Relaxed structures: TiSiO4

A uniaxial stress strained TiSiO4 along [100]. Positive strain is tensile. Indices refer to the conventional cell of the ordered crystal (Cmmm). The atoms and the rest of the lattice relaxed, so that the only stress is the imposed one.

TiSiO4 (Cmmm), +0.8% uniaxial strain along [100], relaxed in PBE (VASP):
{"group": "Cmmm", "cell": {"a": 6.346, "b": 6.364, "c": 2.796}, "sites": [["O", "4h", 0.2094, 0.5, 0.5], ["O", "4i", 0, 0.182, 0], ["Si", "2d", 0, 0, 0.5], ["Ti", "2b", 0, 0.5, 0]]}

TiSiO4 (Cmmm), +1.6% uniaxial strain along [100], relaxed in PBE (VASP):
{"group": "Cmmm", "cell": {"a": 6.369, "b": 6.396, "c": 2.788}, "sites": [["O", "4g", 0.1816, 0, 0], ["O", "4j", 0, 0.291, 0.5], ["Si", "2d", 0, 0, 0.5], ["Ti", "2b", 0, 0.5, 0]]}

TiSiO4 (Cmmm), +2.4% uniaxial strain along [100], relaxed in PBE (VASP):
{"group": "Cmmm", "cell": {"a": 6.374, "b": 6.447, "c": 2.78}, "sites": [["O", "4g", 0.1812, 0, 0], ["O", "4j", 0, 0.2916, 0.5], ["Si", "2d", 0, 0, 0.5], ["Ti", "2b", 0, 0.5, 0]]}

TiSiO4 (Cmmm), +2.4% uniaxial strain along [100], other dimensions held, relaxed in PBE (VASP):
{"group": "Cmmm", "cell": {"a": 6.36, "b": 6.447, "c": 2.805}, "sites": [["O", "4g", 0.1813, 0, 0], ["O", "4j", 0, 0.2918, 0.5], ["Si", "2d", 0, 0, 0.5], ["Ti", "2b", 0, 0.5, 0]]}
